YMnRuGe2 (I-4m2)

The starting structure is a calculated one from the Alexandria database (agm005015828).

How was it computed?
We optimised the atoms and lattice with plane-wave PBEsol in VASP, keeping the symmetry. For comparison we relaxed it with the machine-learned potential MACE-MPA-0 and r2SCAN (GPAW).

Computing times, on virtual CPUs of a shared Intel Xeon server
Method | k-points | One run
PBEsol (VASP) | 10×10×10 | not given
r2SCAN (GPAW) | 10×10×10 | 6.2 min on 8 CPUs
r2SCAN+SOC (VASP) | 10×10×10 | not given
MS-PBEl (VASP) | 10×10×10 | not given
MACE-MPA-0 | n/a | under 1 s on 1 CPU
PBEsol+DMFT (w2dynamics) | 12×12×12 | not given
One run is the wall time to compute the 5-atom cell from scratch, at fixed geometry with those k-points, plus any analysis of its bands, orbitals and charges, which differs between methods. DMFT's k-points and times are for primitive cells, which can have fewer atoms, and one run covers its bands and all the iterations of its loop.

The formation energy's elemental references include antiferromagnetic fcc Mn. The density of states is a broadened average over interpolated bands, and can be 20% or more from the value at the Fermi level itself. Bulk YMnRuGe2 was computed with parallel spins. At its relaxed geometry under PBEsol, the lower of two antiparallel starts ends about 50 meV per magnetic atom higher, and no other order was tried.

Where are the atoms?
The crystal is tetragonal (I-4m2). Its primitive cell in POSCAR format:
YMnRuGe2
1.0
0 -3.9934 0
-3.9934 0 0
1.9967 -1.9967 -5.2728
Mn Ge Y Ru
1 2 1 1
Direct
0.25 0.25 0.5
0.3808 0.6192 0.2384
0.6192 0.3808 0.7616
0 0 0
0.75 0.75 0.5

What does the calculation predict?
Property | PBEsol | MACE-MPA-0 | r2SCAN
Formation energy (eV/atom) | −0.610 | −0.606 | −0.698
Spin moment per atom (μB) | 0.54 | n/a | 0.57
Volume per atom (Å³) | 16.82 | 17.52 | 17.39
Bulk modulus (GPa) | n/a | 123 | n/a
Density of states at E_F (states/eV per atom) | 0.33 | n/a | 0.32

It has no band gap in PBEsol, and the states at the Fermi level are mainly Mn d and Ru d. OFR2 in the program VASP has no result, as it failed a test of convergence. Dynamical mean-field theory (PBEsol+DMFT in w2dynamics; U = 6 eV and J = 0.76 eV on Mn d; U = 4.7 eV and J = 0.62 eV on Ru d) describes the paramagnet at 600 K. Such results depend on U and J. The paramagnet is a bad metal, in which d electrons of Mn scatter too strongly to form quasiparticles, so it has no mass enhancement. It has unscreened d moments of up to 2.8 μB.

What is known of its stability?
At 0 K, MACE-MPA-0 finds no imaginary vibration in a supercell of 40 atoms.